Trigonal CrGeO3 from first principles

CrGeO3 was derived from MnGeO3 (R-3) by replacing Mn by Cr.

VASP relaxed the cell in r2SCAN, with PBE PAW potentials (O, Cr, Ge_d), a 520 eV cutoff, Gaussian smearing of 0.1 eV. That geometry also served for the hybrid HSE06 (VASP).

Computing times, on virtual CPUs of a shared Intel Xeon server
Method | k-points | One run
r2SCAN (VASP) | 7×7×7 | 3 min on 16 CPUs
LAK (VASP) | 7×7×7 | 9.5 min on 4 CPUs
HSE06 (VASP) | 4×4×4 | 24 min on 16 CPUs
One run is the wall time to compute the 10-atom cell from scratch, at fixed geometry with those k-points, plus any analysis of its bands, orbitals and charges, which differs between methods.

An atom moved by 1.0 Å as the cell relaxed, so its bonds may not be those that it was built with. The cell's proportions changed by 38% as it relaxed. Bulk CrGeO3 was computed with one antiparallel order, which can lower its symmetry. At its relaxed geometry under PBEsol, the parallel order ends within 15 meV per magnetic atom, so the true order is left open. That test may not hold for r2SCAN, which finds much larger moments. A review of the runs doubts the band gap from PBEsol (GPAW), as this method may have relaxed the cell to another structure than the given one.

Property | r2SCAN | HSE06
Band gap (eV) | 0.76 | 1.73
Formation energy (eV/atom) | −1.795 | n/a
Volume per atom (Å³) | 12.68 | n/a

In r2SCAN the valence edge is mainly Cr d and O p. The machine-learned potential MACE-MPA-0 disagrees on the volume per atom, giving 14.91 Å³. PBEsol in the program GPAW disagrees on the band gap, giving 0.00 eV.

At 0 K, the machine-learned potential MACE-MPA-0 finds it unstable, with imaginary vibration at the zone centre (down to 103i cm⁻¹).

The crystal is trigonal (R-3). Its primitive cell in JSON:
{"lattice_angstrom": [[2.4688, 1.4253, 6.0047], [-2.4688, 1.4253, 6.0047], [0.0, -2.8507, 6.0047]], "species": ["O", "O", "O", "O", "O", "O", "Cr", "Cr", "Ge", "Ge"], "fractional": [[0.9402, 0.2778, 0.5979], [0.5979, 0.9402, 0.2778], [0.2778, 0.5979, 0.9402], [0.0598, 0.7223, 0.4021], [0.4021, 0.0598, 0.7223], [0.7223, 0.4021, 0.0598], [0.664, 0.664, 0.664], [0.336, 0.336, 0.336], [0.0997, 0.0997, 0.0997], [0.9004, 0.9004, 0.9004]]}